Relaxed structures: GeSi3

Biaxial strain was applied to GeSi3 in the (110) plane. Positive strain is tensile. Indices refer to the conventional cell of the ordered crystal (P-4m2). On the cubic axes of the simpler crystal in which Si and Ge aren't told apart, (110) is of the type {100}. The atoms and the rest of the lattice relaxed, so that the only stress is the imposed one.

GeSi3 (P-4m2), relaxed in MS2 (GPAW):
{"group": "P-4m2", "cell": {"a": 3.885, "c": 5.49}, "sites": [["Ge", "1b", 0.5, 0.5, 0], ["Si", "1d", 0, 0, 0.5], ["Si", "2g", 0, 0.5, 0.7443]]}

GeSi3 (P-4m2), +1.2% biaxial strain in the (110) plane, relaxed in r2SCAN (VASP):
{"group": "C222", "cell": {"a": 5.445, "b": 5.559, "c": 5.552}, "sites": [["Ge", "2b", 0, 0.5, 0], ["Si", "2d", 0, 0, 0.5], ["Si", "4k", 0.25, 0.25, 0.7449]]}

GeSi3 (P-4m2), +1.2% biaxial strain in the (110) plane, relaxed in PBEsol (Quantum ESPRESSO):
{"group": "C222", "cell": {"a": 5.436, "b": 5.553, "c": 5.542}, "sites": [["Ge", "2b", 0, 0.5, 0], ["Si", "2d", 0, 0, 0.5], ["Si", "4k", 0.25, 0.25, 0.7448]]}

GeSi3 (P-4m2), +1.2% biaxial strain in the (110) plane, relaxed in PBE (GPAW):
{"group": "C222", "cell": {"a": 5.496, "b": 5.611, "c": 5.603}, "sites": [["Ge", "2b", 0, 0.5, 0], ["Si", "2d", 0, 0, 0.5], ["Si", "4k", 0.25, 0.25, 0.7438]]}

GeSi3 (P-4m2), +2.4% biaxial strain in the (110) plane, relaxed in r2SCAN (VASP):
{"group": "C222", "cell": {"a": 5.397, "b": 5.625, "c": 5.618}, "sites": [["Ge", "2b", 0, 0.5, 0], ["Si", "2d", 0, 0, 0.5], ["Si", "4k", 0.25, 0.25, 0.7449]]}

GeSi3 (P-4m2), +2.4% biaxial strain in the (110) plane, relaxed in PBEsol (Quantum ESPRESSO):
{"group": "C222", "cell": {"a": 5.381, "b": 5.619, "c": 5.608}, "sites": [["Ge", "2b", 0, 0.5, 0], ["Si", "2d", 0, 0, 0.5], ["Si", "4k", 0.25, 0.25, 0.7448]]}

GeSi3 (P-4m2), +2.4% biaxial strain in the (110) plane, relaxed in PBE (GPAW):
{"group": "C222", "cell": {"a": 5.446, "b": 5.677, "c": 5.67}, "sites": [["Ge", "2b", 0, 0.5, 0], ["Si", "2d", 0, 0, 0.5], ["Si", "4k", 0.25, 0.25, 0.7438]]}

GeSi3 (P-4m2), +3.6% biaxial strain in the (110) plane, relaxed in r2SCAN (VASP):
{"group": "C222", "cell": {"a": 5.348, "b": 5.691, "c": 5.684}, "sites": [["Ge", "2b", 0, 0.5, 0], ["Si", "2d", 0, 0, 0.5], ["Si", "4k", 0.25, 0.25, 0.7449]]}

GeSi3 (P-4m2), +3.6% biaxial strain in the (110) plane, relaxed in PBEsol (Quantum ESPRESSO):
{"group": "C222", "cell": {"a": 5.322, "b": 5.685, "c": 5.674}, "sites": [["Ge", "2b", 0, 0.5, 0], ["Si", "2d", 0, 0, 0.5], ["Si", "4k", 0.25, 0.25, 0.7447]]}

GeSi3 (P-4m2), +3.6% biaxial strain in the (110) plane, relaxed in PBE (GPAW):
{"group": "C222", "cell": {"a": 5.394, "b": 5.744, "c": 5.736}, "sites": [["Ge", "2b", 0, 0.5, 0], ["Si", "2d", 0, 0, 0.5], ["Si", "4k", 0.25, 0.25, 0.7437]]}

GeSi3 (P-4m2), +3.6% biaxial strain in the (110) plane, relaxed in MS2 (GPAW):
{"group": "C222", "cell": {"a": 5.342, "b": 5.692, "c": 5.688}, "sites": [["Ge", "2b", 0, 0.5, 0], ["Si", "2d", 0, 0, 0.5], ["Si", "4k", 0.25, 0.25, 0.7444]]}

GeSi3 (P-4m2), +3.6% biaxial strain in the (110) plane, other dimensions held, relaxed in r2SCAN (VASP):
{"group": "C222", "cell": {"a": 5.493, "b": 5.691, "c": 5.684}, "sites": [["Ge", "2b", 0, 0.5, 0], ["Si", "2d", 0, 0, 0.5], ["Si", "4k", 0.25, 0.25, 0.7448]]}

GeSi3 (P-4m2), +3.6% biaxial strain in the (110) plane, other dimensions held, relaxed in PBEsol (Quantum ESPRESSO):
{"group": "C222", "cell": {"a": 5.487, "b": 5.685, "c": 5.674}, "sites": [["Ge", "2b", 0, 0.5, 0], ["Si", "2d", 0, 0, 0.5], ["Si", "4k", 0.25, 0.25, 0.7447]]}

GeSi3 (P-4m2), +3.6% biaxial strain in the (110) plane, other dimensions held, relaxed in PBE (GPAW):
{"group": "C222", "cell": {"a": 5.544, "b": 5.744, "c": 5.736}, "sites": [["Ge", "2b", 0, 0.5, 0], ["Si", "2d", 0, 0, 0.5], ["Si", "4k", 0.25, 0.25, 0.7437]]}
